Relaxed structures: Ca4PbTe5

Films of Ca4PbTe5 with (100) faces were cut to different thicknesses. Each has the bulk's composition, and bare surfaces. Indices refer to the conventional cell of the ordered crystal (I4/mmm). On the cubic axes of the simpler crystal in which Ca and Pb aren't told apart, (100) is of the type {110}. The in-plane lattice was held at the bulk's, and all atoms relaxed.

Ca4PbTe5 (I4/mmm), relaxed in r2SCAN:
{"group": "I4/mmm", "cell": {"a": 4.538, "c": 32.114}, "sites": [["Ca", "4e", 0, 0, 0.2008], ["Ca", "4e", 0, 0, 0.3994], ["Pb", "2a", 0, 0, 0], ["Te", "2b", 0, 0, 0.5], ["Te", "4e", 0, 0, 0.1014], ["Te", "4e", 0, 0, 0.2998]]}

Ca4PbTe5 (I4/mmm), relaxed in PBEsol:
{"group": "I4/mmm", "cell": {"a": 4.476, "c": 31.677}, "sites": [["Ca", "4e", 0, 0, 0.2008], ["Ca", "4e", 0, 0, 0.3995], ["Pb", "2a", 0, 0, 0], ["Te", "2b", 0, 0, 0.5], ["Te", "4e", 0, 0, 0.1014], ["Te", "4e", 0, 0, 0.2999]]}

Ca4PbTe5 (I4/mmm), relaxed in r2SCAN+rVV10:
{"group": "I4/mmm", "cell": {"a": 4.512, "c": 31.935}, "sites": [["Ca", "4e", 0, 0, 0.2008], ["Ca", "4e", 0, 0, 0.3995], ["Pb", "2a", 0, 0, 0], ["Te", "2b", 0, 0, 0.5], ["Te", "4e", 0, 0, 0.1014], ["Te", "4e", 0, 0, 0.2999]]}

The (100) surface of Ca4PbTe5 (I4/mmm), 4.5 Å film, relaxed in r2SCAN:
20
Lattice="32.1145 0 0 0 4.5377 0 0 0 15.2375" pbc="T T F"
Te 12.666 2.269 6.137
Te 19.449 2.269 6.137
Te 6.404 2.269 6.372
Pb 16.057 2.269 6.402
Te 25.711 2.269 6.372
Te 0 2.269 6.783
Ca 9.561 2.269 6.872
Ca 22.553 2.269 6.872
Ca 3.308 2.269 7.169
Ca 28.807 2.269 7.169
Ca 12.749 0 8.069
Ca 19.365 0 8.069
Ca 6.496 0 8.366
Ca 25.618 0 8.366
Te 16.057 0 8.455
Pb 0 0 8.836
Te 9.654 0 8.866
Te 22.461 0 8.866
Te 3.391 0 9.1
Te 28.723 0 9.1

The (100) surface of Ca4PbTe5 (I4/mmm), 4.5 Å film, relaxed in PBEsol:
20
Lattice="31.6777 0 0 0 4.4763 0 0 0 15.2375" pbc="T T F"
Te 12.513 2.238 6.138
Te 19.165 2.238 6.138
Te 6.31 2.238 6.389
Pb 15.839 2.238 6.419
Te 25.368 2.238 6.389
Te 0 2.238 6.765
Ca 9.435 2.238 6.858
Ca 22.243 2.238 6.858
Ca 3.248 2.238 7.163
Ca 28.43 2.238 7.163
Ca 12.591 0 8.074
Ca 19.086 0 8.074
Ca 6.404 0 8.379
Ca 25.274 0 8.379
Te 15.839 0 8.472
Pb 0 0 8.819
Te 9.529 0 8.848
Te 22.148 0 8.848
Te 3.326 0 9.099
Te 28.351 0 9.099

The (100) surface of Ca4PbTe5 (I4/mmm), 6.7 Å film, relaxed in r2SCAN:
30
Lattice="32.1145 0 0 0 4.5377 0 0 0 17.475" pbc="T T F"
Te 0 2.269 6.331
Te 6.375 2.269 6.445
Te 25.739 2.269 6.445
Te 12.741 2.269 6.478
Te 19.374 2.269 6.478
Pb 16.057 2.269 6.574
Ca 3.193 2.269 6.654
Ca 9.543 2.269 6.672
Ca 22.571 2.269 6.672
Ca 28.922 2.269 6.654
Pb 0 0 8.738
Te 3.211 0 8.738
Ca 6.395 0 8.738
Te 9.578 0 8.738
Ca 12.793 0 8.738
Te 16.057 0 8.738
Ca 19.321 0 8.738
Te 22.537 0 8.738
Ca 25.72 0 8.738
Te 28.904 0 8.738
Ca 3.193 2.269 10.821
Ca 9.543 2.269 10.803
Ca 22.571 2.269 10.803
Ca 28.922 2.269 10.821
Pb 16.057 2.269 10.901
Te 6.375 2.269 11.03
Te 12.741 2.269 10.997
Te 19.374 2.269 10.997
Te 25.739 2.269 11.03
Te 0 2.269 11.144

The (100) surface of Ca4PbTe5 (I4/mmm), 6.7 Å film, relaxed in PBEsol:
30
Lattice="31.6777 0 0 0 4.4763 0 0 0 17.475" pbc="T T F"
Te 0 2.238 6.358
Te 6.292 2.238 6.47
Te 12.572 2.238 6.497
Te 19.105 2.238 6.497
Te 25.386 2.238 6.47
Pb 15.839 2.238 6.595
Ca 3.152 2.238 6.67
Ca 9.418 2.238 6.688
Ca 22.26 2.238 6.688
Ca 28.526 2.238 6.67
Pb 0 0 8.738
Te 3.168 0 8.738
Ca 6.315 0 8.738
Te 9.462 0 8.738
Ca 12.636 0 8.738
Te 15.839 0 8.738
Ca 19.042 0 8.738
Te 22.216 0 8.738
Ca 25.362 0 8.738
Te 28.51 0 8.738
Ca 3.152 2.238 10.805
Ca 9.418 2.238 10.787
Ca 22.26 2.238 10.787
Ca 28.526 2.238 10.805
Pb 15.839 2.238 10.88
Te 6.292 2.238 11.005
Te 12.572 2.238 10.978
Te 19.105 2.238 10.978
Te 25.386 2.238 11.005
Te 0 2.238 11.117

The (100) surface of Ca4PbTe5 (I4/mmm), 9.0 Å film, relaxed in r2SCAN:
40
Lattice="32.1145 0 0 0 4.5377 0 0 0 19.7125" pbc="T T F"
Te 12.623 2.269 6.213
Te 19.491 2.269 6.213
Pb 16.057 2.269 6.306
Te 6.363 2.269 6.424
Te 25.751 2.269 6.424
Te 0 2.269 6.494
Ca 9.556 2.269 6.738
Ca 22.559 2.269 6.738
Ca 3.304 2.269 6.957
Ca 28.811 2.269 6.957
Ca 12.811 0 8.277
Te 16.057 0 8.342
Ca 19.304 0 8.277
Pb 0 0 8.604
Ca 6.442 0 8.579
Ca 25.673 0 8.579
Te 9.611 0 8.78
Te 22.503 0 8.78
Te 3.226 0 8.965
Te 28.889 0 8.965
Te 12.832 2.269 10.747
Te 19.283 2.269 10.747
Te 6.446 2.269 10.933
Te 25.668 2.269 10.933
Ca 9.616 2.269 11.134
Pb 16.057 2.269 11.109
Ca 22.499 2.269 11.134
Te 0 2.269 11.37
Ca 3.246 2.269 11.435
Ca 28.868 2.269 11.435
Ca 12.754 0 12.756
Ca 19.361 0 12.756
Ca 6.501 0 12.974
Ca 25.613 0 12.974
Te 16.057 0 13.218
Te 9.694 0 13.288
Te 22.42 0 13.288
Pb 0 0 13.407
Te 3.434 0 13.5
Te 28.68 0 13.5

The (100) surface of Ca4PbTe5 (I4/mmm), 9.0 Å film, relaxed in PBEsol:
40
Lattice="31.6777 0 0 0 4.4763 0 0 0 19.7125" pbc="T T F"
Te 12.47 2.238 6.24
Te 19.207 2.238 6.24
Pb 15.839 2.238 6.378
Te 6.276 2.238 6.467
Te 25.402 2.238 6.467
Te 0 2.238 6.553
Ca 9.428 2.238 6.768
Ca 22.25 2.238 6.768
Ca 3.246 2.238 7.006
Ca 28.432 2.238 7.006
Ca 12.644 0 8.297
Ca 19.034 0 8.297
Te 15.839 0 8.421
Ca 6.356 0 8.603
Ca 25.322 0 8.603
Pb 0 0 8.664
Te 9.489 0 8.799
Te 22.189 0 8.799
Te 3.185 0 9.01
Te 28.493 0 9.01
Te 12.654 2.238 10.703
Te 19.024 2.238 10.703
Te 6.35 2.238 10.914
Te 25.328 2.238 10.914
Pb 15.839 2.238 11.048
Ca 9.483 2.238 11.11
Ca 22.195 2.238 11.11
Te 0 2.238 11.292
Ca 3.195 2.238 11.415
Ca 28.483 2.238 11.415
Ca 12.593 0 12.707
Ca 19.084 0 12.707
Ca 6.411 0 12.944
Ca 25.267 0 12.944
Te 9.563 0 13.245
Te 15.839 0 13.159
Te 22.114 0 13.245
Pb 0 0 13.335
Te 3.369 0 13.473
Te 28.309 0 13.473

The (100) surface of Ca4PbTe5 (I4/mmm), 9.0 Å film, relaxed in r2SCAN+rVV10:
40
Lattice="31.9356 0 0 0 4.5123 0 0 0 19.7125" pbc="T T F"
Te 12.566 2.256 6.231
Te 19.37 2.256 6.231
Pb 15.968 2.256 6.335
Te 6.329 2.256 6.432
Te 25.607 2.256 6.432
Te 0 2.256 6.509
Ca 9.505 2.256 6.74
Ca 22.431 2.256 6.74
Ca 3.276 2.256 6.954
Ca 28.66 2.256 6.954
Ca 12.742 0 8.302
Ca 19.193 0 8.302
Te 15.968 0 8.381
Pb 0 0 8.628
Ca 6.406 0 8.589
Ca 25.53 0 8.589
Te 9.56 0 8.789
Te 22.375 0 8.789
Te 3.209 0 8.972
Te 28.727 0 8.972
Te 12.759 2.256 10.741
Te 19.176 2.256 10.741
Te 6.408 2.256 10.924
Te 25.528 2.256 10.924
Ca 9.562 2.256 11.124
Pb 15.968 2.256 11.084
Ca 22.373 2.256 11.124
Te 0 2.256 11.331
Ca 3.226 2.256 11.41
Ca 28.71 2.256 11.41
Ca 12.692 0 12.759
Ca 19.244 0 12.759
Ca 6.463 0 12.972
Ca 25.473 0 12.972
Te 15.968 0 13.203
Te 9.639 0 13.281
Te 22.297 0 13.281
Pb 0 0 13.377
Te 3.402 0 13.481
Te 28.534 0 13.481
